Relaxed structures: PbO2

In PbO2, one Pb atom in 8 was replaced by Li, Co or Se. All runs used one cell of 24 atoms, in which the atoms and the lattice relaxed.

Li substituting for Pb in PbO2 (Pbcn), 1 in 8, spin-polarized, relaxed in r2SCAN:
24
Lattice="-4.8863 0 -5.5856 4.7814 0 -5.4888 4.8339 -6.0768 0.0484" pbc="T T T"
Pb 2.325 -4.14 -9.666
Pb -0.115 -0.934 -9.596
O 3.502 -2.372 -8.768
O 3.747 -5.341 -8.717
O 1.319 -3.692 -7.776
O 0.88 -0.674 -7.65
Li 4.768 -5.103 -6.873
Pb 2.406 -1.966 -6.929
O -1.011 -0.674 -6.193
O -1.45 -3.692 -6.067
O 3.553 -3.735 -6.022
O 3.659 -0.613 -5.885
O 1.223 -5.51 -5.171
O 1.264 -2.449 -5.108
O 5.79 -5.341 -5.029
O 6.035 -2.372 -4.979
Pb -0.016 -0.934 -4.247
Pb 2.378 -4.047 -4.129
O 3.532 -5.51 -3.087
O 3.491 -2.449 -3.149
O 1.097 -0.613 -2.373
O 1.202 -3.735 -2.235
Pb 4.821 -5.061 -1.336
Pb 2.349 -1.966 -1.329

Li substituting for Pb in PbO2 (Pbcn), 1 in 8, spin-polarized, relaxed in PBEsol:
24
Lattice="-4.8342 0 -5.5574 4.7625 0 -5.4891 4.7983 -6.1439 0.0341" pbc="T T T"
Pb 2.336 -4.163 -9.649
Pb -0.044 -0.952 -9.549
O 3.763 -5.38 -8.667
O 3.472 -2.405 -8.74
O 1.26 -3.727 -7.804
O 0.934 -0.683 -7.598
Li 4.754 -5.069 -6.87
Pb 2.421 -2.062 -6.863
O -1.024 -0.683 -6.21
O -1.349 -3.727 -6.004
O 3.513 -3.751 -5.945
O 3.607 -0.594 -5.832
O 1.216 -5.602 -5.139
O 5.744 -5.38 -5.073
O 1.203 -2.471 -5.095
O 6.035 -2.405 -4.999
Pb -0.046 -0.952 -4.259
Pb 2.372 -4.075 -4.125
O 3.542 -2.471 -3.156
O 3.529 -5.602 -3.112
O 1.138 -0.594 -2.419
O 1.232 -3.751 -2.305
Pb 2.323 -2.062 -1.388
Pb 4.789 -5.166 -1.347

Li substituting for Pb in PbO2 (Pbcn), 1 in 8, spin-polarized, relaxed in r2SCAN+rVV10:
24
Lattice="-4.8638 0 -5.5681 4.7509 0 -5.4642 4.8073 -6.0552 0.052" pbc="T T T"
Pb 2.305 -4.134 -9.627
Pb -0.118 -0.933 -9.549
O 3.726 -5.318 -8.67
O 3.488 -2.376 -8.73
O 1.297 -3.665 -7.753
O 0.873 -0.661 -7.61
Pb 2.398 -1.956 -6.899
Li 4.737 -5.085 -6.843
O -1.014 -0.661 -6.181
O -1.438 -3.665 -6.037
O 3.543 -3.716 -5.991
O 3.627 -0.598 -5.846
O 1.228 -5.509 -5.16
O 1.247 -2.45 -5.093
O 5.748 -5.318 -5.016
O 5.985 -2.376 -4.956
Pb -0.023 -0.933 -4.241
Pb 2.361 -4.039 -4.111
O 3.495 -5.509 -3.062
O 3.476 -2.45 -3.129
O 1.095 -0.598 -2.376
O 1.179 -3.716 -2.231
Pb 4.793 -5.038 -1.327
Pb 2.325 -1.956 -1.323

Co substituting for Pb in PbO2 (Pbcn), 1 in 8, spin-polarized, relaxed in r2SCAN:
24
Lattice="-5.0048 0 -5.4279 4.9263 0 -5.3558 4.9656 -5.9226 0.0361" pbc="T T T"
Pb 2.414 -4.093 -9.418
Pb -0.049 -1.02 -9.31
O 3.585 -2.367 -8.523
O 3.844 -5.279 -8.324
O 1.264 -3.513 -7.692
O 1.072 -0.516 -7.579
Pb 2.489 -1.872 -6.762
Co 4.916 -4.828 -6.704
O 3.715 -3.689 -5.9
O -1.17 -0.516 -5.9
O -1.363 -3.513 -5.788
O 3.766 -0.562 -5.664
O 5.989 -5.279 -5.084
O 1.162 -5.376 -5.015
O 1.351 -2.423 -5.005
O 6.248 -2.367 -4.885
Pb -0.05 -1.02 -4.17
Pb 2.453 -4.035 -4.026
O 3.745 -5.376 -3.037
O 3.556 -2.423 -3.047
O 1.14 -0.562 -2.388
O 1.192 -3.689 -2.152
Pb 4.956 -4.882 -1.312
Pb 2.418 -1.872 -1.29

Co substituting for Pb in PbO2 (Pbcn), 1 in 8, spin-polarized, relaxed in PBEsol (doubtful):
24
Lattice="-5.0411 0 -5.4877 4.8565 0 -5.3174 4.9488 -5.8428 0.0851" pbc="T T T"
Pb 2.313 -4.06 -9.412
Pb -0.146 -1.003 -9.312
O 3.491 -2.341 -8.514
O 3.782 -5.185 -8.231
O 1.147 -3.378 -7.725
O 0.956 -0.442 -7.541
Co 4.833 -4.91 -6.668
Pb 2.464 -1.851 -6.725
O -1.186 -0.442 -5.965
O 3.696 -3.676 -5.886
O -1.378 -3.378 -5.781
O 3.644 -0.483 -5.566
O 1.144 -5.369 -5.081
O 5.885 -5.185 -5.105
O 1.295 -2.435 -5.01
O 6.176 -2.341 -4.822
Pb -0.085 -1.003 -4.195
Pb 2.405 -4.039 -4.009
O 3.515 -2.435 -3.009
O 3.667 -5.369 -2.938
O 1.166 -0.483 -2.452
O 1.114 -3.676 -2.133
Pb 4.926 -4.779 -1.265
Pb 2.347 -1.851 -1.294

Co substituting for Pb in PbO2 (Pbcn), 1 in 8, spin-polarized, relaxed in r2SCAN+rVV10:
24
Lattice="-5.004 0 -5.4092 4.9152 0 -5.3279 4.9596 -5.882 0.0407" pbc="T T T"
Pb 2.402 -4.082 -9.375
Pb -0.056 -1.028 -9.267
O 3.577 -2.366 -8.477
O 3.832 -5.249 -8.275
O 1.247 -3.469 -7.666
O 1.067 -0.499 -7.55
Co 4.904 -4.786 -6.67
Pb 2.485 -1.846 -6.729
O 3.708 -3.65 -5.865
O -1.178 -0.499 -5.872
O -1.358 -3.469 -5.755
O 3.746 -0.54 -5.621
O 5.977 -5.249 -5.065
O 1.165 -5.36 -5.006
O 1.341 -2.422 -4.986
O 6.231 -2.366 -4.863
Pb -0.055 -1.028 -4.155
Pb 2.447 -4.025 -4.006
O 3.728 -5.36 -3.007
O 3.552 -2.422 -3.026
O 1.147 -0.54 -2.392
O 1.185 -3.65 -2.147
Pb 4.949 -4.833 -1.301
Pb 2.408 -1.846 -1.283

Se substituting for Pb in PbO2 (Pbcn), 1 in 8, relaxed in r2SCAN:
24
Lattice="-5.0436 0 -5.4754 5.0305 0 -5.4633 5.037 -5.9279 0.0061" pbc="T T T"
Pb 2.507 -4.044 -9.568
Pb -0.017 -1.042 -9.601
O 3.613 -2.332 -8.629
O 3.946 -5.335 -8.514
O 1.312 -3.497 -7.84
O 1.048 -0.491 -7.652
Se 5.029 -5.187 -6.831
Pb 2.557 -1.968 -6.788
O -1.065 -0.491 -6.021
O 3.634 -3.597 -5.848
O -1.328 -3.497 -5.833
O 3.809 -0.52 -5.847
O 1.159 -5.379 -5.073
O 6.112 -5.335 -5.148
O 1.29 -2.363 -5.08
O 6.444 -2.332 -5.032
Pb 2.514 -4 -4.099
Pb 0 -1.042 -4.073
O 3.868 -5.379 -3.124
O 3.737 -2.363 -3.118
O 1.219 -0.52 -2.351
O 1.393 -3.597 -2.35
Pb 5.035 -4.855 -1.361
Pb 2.471 -1.968 -1.41

Se substituting for Pb in PbO2 (Pbcn), 1 in 8, relaxed in PBEsol:
24
Lattice="-5.0613 0 -5.4817 5.0124 0 -5.4367 5.0369 -5.9064 0.0225" pbc="T T T"
Pb 2.476 -4.042 -9.542
Pb -0.037 -1.043 -9.549
O 3.607 -2.35 -8.599
O 3.931 -5.298 -8.46
O 1.27 -3.455 -7.831
O 1.04 -0.485 -7.65
Se 5.006 -5.089 -6.802
Pb 2.544 -1.937 -6.776
O -1.101 -0.485 -5.998
O 3.658 -3.612 -5.868
O -1.331 -3.455 -5.817
O 3.777 -0.494 -5.776
O 1.173 -5.387 -5.085
O 6.081 -5.298 -5.143
O 1.296 -2.392 -5.066
O 6.405 -2.35 -5.004
Pb 2.5 -4.01 -4.083
Pb -0.024 -1.043 -4.099
O 3.827 -5.387 -3.081
O 3.704 -2.392 -3.1
O 1.223 -0.494 -2.39
O 1.342 -3.612 -2.299
Pb 2.456 -1.937 -1.39
Pb 5.031 -4.832 -1.342

Se substituting for Pb in PbO2 (Pbcn), 1 in 8, relaxed in r2SCAN+rVV10:
24
Lattice="-5.0355 0 -5.4455 5.0235 0 -5.4345 5.0295 -5.8775 0.0055" pbc="T T T"
Pb 2.504 -4.03 -9.517
Pb -0.011 -1.053 -9.539
O 3.617 -2.333 -8.578
O 3.943 -5.293 -8.463
O 1.302 -3.447 -7.808
O 1.054 -0.48 -7.618
Se 5.022 -5.104 -6.795
Pb 2.556 -1.93 -6.756
O -1.069 -0.48 -5.982
O 3.648 -3.561 -5.823
O -1.317 -3.447 -5.792
O 3.795 -0.493 -5.794
O 1.174 -5.355 -5.06
O 6.101 -5.293 -5.126
O 1.294 -2.364 -5.06
O 6.427 -2.333 -5.012
Pb 2.51 -3.984 -4.077
Pb -0.004 -1.053 -4.061
O 3.846 -5.355 -3.095
O 3.726 -2.364 -3.095
O 1.226 -0.493 -2.36
O 1.372 -3.561 -2.332
Pb 5.028 -4.795 -1.355
Pb 2.465 -1.93 -1.398
